Computed properties of Y3ScC2Se2 (P3m1)

The starting structure is a calculated one from the Open Quantum Materials Database.

Our DFT code relaxed the cell in r2SCAN, with our DFT code's soft PAW datasets, plane waves to 500 eV, Gaussian smearing of 0.1 eV. That geometry also served for the hybrid HSE06 (our DFT code). A copy was also relaxed with PBEsol (our DFT code) and the machine-learned potential PET-OMat-S.

Computing times, on virtual CPUs of a shared AMD EPYC server
Method | k-points | One run
r2SCAN (our DFT code) | 12×12×3 | 92 s on 1 CPU
PBEsol (our DFT code) | 12×12×3 | 61 s on 1 CPU
rMS-RPBEl (VASP) | 12×12×3 | not given
TPSS (VASP) | 12×12×3 | not given
HSE06 (our DFT code) | 10×10×3 | 90 s on 6 CPUs
PET-OMat-S | n/a | under 1 s on 1 CPU
One run is the wall time to compute the 8-atom cell from scratch, at fixed geometry with those k-points, plus any analysis of its bands, orbitals and charges, which differs between methods.

The formation energy's elemental references include diamond-cubic C. The density of states is a broadened average over interpolated bands, and can be 20% or more from the value at the Fermi level itself.

{"space_group": "P3m1 (No. 156)", "abc_angstrom": [3.705, 3.705, 13.011], "angles": [90, 90, 120], "sites": [["C", "1c", 0.6667, 0.3333, 0.4106], ["C", "1c", 0.6667, 0.3333, 0.8986], ["Sc", "1b", 0.3333, 0.6667, 0.8065], ["Se", "1a", 0, 0, 0.668], ["Se", "1b", 0.3333, 0.6667, 0.154], ["Y", "1a", 0, 0, 0], ["Y", "1a", 0, 0, 0.3073], ["Y", "1b", 0.3333, 0.6667, 0.5132]]}

At 0 K, PBEsol finds no imaginary vibration in a supercell of 256 atoms.

Property | Method and value
Band gap (eV) | r2SCAN gives 0.12, HSE06 gives 0.42, PBEsol gives 0.00
Formation energy (eV/atom) | r2SCAN gives −1.420, PBEsol gives −1.206, PET-OMat-S gives −1.189
Volume per atom (Å³) | r2SCAN gives 19.33, PBEsol gives 18.70, PET-OMat-S gives 19.37
Bulk modulus (GPa) | PBEsol gives 109, PET-OMat-S gives 100
Density of states at E_F (states/eV per atom) | PBEsol gives 0.08
Shear modulus (GPa) | PBEsol gives 73, PET-OMat-S gives 69